In4FeRu3Ga4 (Imm2)

In4FeRu3Ga4 was built from MgRuGa (Cmcm) by replacing Mg by In, then replacing 25% of the Ru by Fe in an ordered pattern.

We optimised the atoms and lattice with plane-wave PBEsol in VASP, keeping the symmetry. We then ran r2SCAN (GPAW) on the result. For comparison we relaxed it with the machine-learned potential PET-OMat-S.

Computing times, on virtual CPUs of a shared Intel Xeon server
Method | k-points | One run
PBEsol (VASP) | 7×7×7 | not given
r2SCAN (GPAW) | 7×7×7 | 20 min on 8 CPUs
PET-OMat-S | n/a | under 1 s on 1 CPU
PBEsol+DMFT (w2dynamics) | 8×8×8 | not given
One run is the wall time to compute the 12-atom cell from scratch, at fixed geometry with those k-points, plus any analysis of its bands, orbitals and charges, which differs between methods. DMFT's k-points and times are for primitive cells, which can have fewer atoms, and one run covers its bands and all the iterations of its loop.

The density of states is a broadened average over interpolated bands, and can be 20% or more from the value at the Fermi level itself. The spins were started parallel, and another order may lie lower.

data_In4FeRu3Ga4
_symmetry_space_group_name_H-M 'Imm2'
_symmetry_Int_Tables_number 44
_cell_length_a 4.441
_cell_length_b 9.381
_cell_length_c 9.363
_cell_angle_alpha 90
_cell_angle_beta 90
_cell_angle_gamma 90
loop_
_atom_site_label
_atom_site_fract_x
_atom_site_fract_y
_atom_site_fract_z
In1 0 0 0.9164
In2 0.5 0 0.4106
In3 0 0.2481 0.0868
Ga1 0 0 0.6123
Ga2 0.5 0 0.1169
Ga3 0 0.2462 0.3868
Fe1 0 0 0.2331
Ru1 0 0.5 0.2386
Ru2 0 0.2468 0.7625

Property | PBEsol | PET-OMat-S | r2SCAN
Formation energy (eV/atom) | 0.004 | 0.020 | n/a
Spin moment per atom (μB) | 0.07 | n/a | 0.12
Volume per atom (Å³) | 16.25 | 17.18 | n/a
Bulk modulus (GPa) | n/a | 83 | n/a
Density of states within 0.4 eV of E_F (states/eV per atom) | 0.50 | n/a | 0.44

It has no band gap in PBEsol, and the states at the Fermi level are mainly Ru d and Fe d. Dynamical mean-field theory (PBEsol+DMFT in w2dynamics; U = 6.6 eV and J = 0.82 eV on Fe d; U = 4.7 eV and J = 0.62 eV on Ru d) describes the paramagnet at 600 K. Such results depend on U and J. The paramagnet is a metal whose quasiparticles are damped, so its mass enhancement is rough. It has a mass enhancement of 2.0 and unscreened d moments of up to 1.1 μB.

At 0 K, PET-OMat-S finds no imaginary vibration in a supercell of 24 atoms.